Computed properties of Li2Ba2PAs (P-6m2)

The starting structure is a calculated one from the Open Quantum Materials Database.

How was it computed?
Structure relaxed by r2SCAN in the program VASP. Also run on that structure: the hybrid HSE06 (VASP).

Computing times, on virtual CPUs of a shared AMD EPYC server
Method | k-points | One run
r2SCAN (VASP) | 7×7×3 | not given
MS2 (GPAW) | 7×7×3 | 72 s on 2 CPUs
SCAN+rVV10 (VASP) | 7×7×3 | not given
HSE06 (VASP) | 4×4×2 | not given
B1WC (VASP) | 4×4×2 | not given
One run is the wall time to compute the 6-atom cell from scratch, at fixed geometry with those k-points, plus any analysis of its bands, orbitals and charges, which differs between methods.

The formation energy's elemental references include orthorhombic P. For the thermal conductivity, force constants were fitted to randomly displaced supercells, with k-meshes of their own, for the phonons' Boltzmann equation with three-phonon, four-phonon and isotope scattering. The crystal is perfect, ordered and at its 0 K volume, and conduction and scattering by electrons are left out. With r2SCAN or PBEsol, half of about 90 measured crystals came within a fifth and nine in ten within a factor of 2, not counting the softest and most anharmonic, for which no value is given. Heat that tunnels between modes is added, by Wigner's formula. Where no program gave Born charges under r2SCAN, PBEsol's were used, which in eleven tests changed a value by up to 4%. A random alloy can conduct several times less than an ordered one, and tens of times less if its masses differ widely. A learned potential lacks long-range dipole forces, and is typically 10 to 25% from DFT.

Where are the atoms?
The crystal is hexagonal (P-6m2). Its primitive cell in POSCAR format:
Li2Ba2PAs
1.0
4.5658 0 0
-2.2829 3.9541 0
0 0 8.79
Li P As Ba
2 1 1 2
Direct
0 0 0
0.3333 0.6667 0.5
0.3333 0.6667 0
0 0 0.5
0.6667 0.3333 0.2463
0.6667 0.3333 0.7537

What is known of its stability?
At 0 K, PBEsol in the program VASP finds no imaginary vibration at the zone centre.

What does the calculation predict?
Method | Band gap (eV) | Formation energy (eV/atom) | Volume per atom (Å³) | Mean lattice thermal conductivity at 300 K (W/(m K))
r2SCAN | 1.34 | −1.151 | 26.45 | 2.30
HSE06 | 1.61 | n/a | n/a | n/a

In r2SCAN the valence edge is mainly As p and P p; the conduction edge is mainly Ba d. LDA in the program GPAW disagrees on the band gap, giving 0.73 eV. Local-orbital PBEsol+D3(BJ) in the program PySCF disagrees on the band gap, giving 0.84 eV.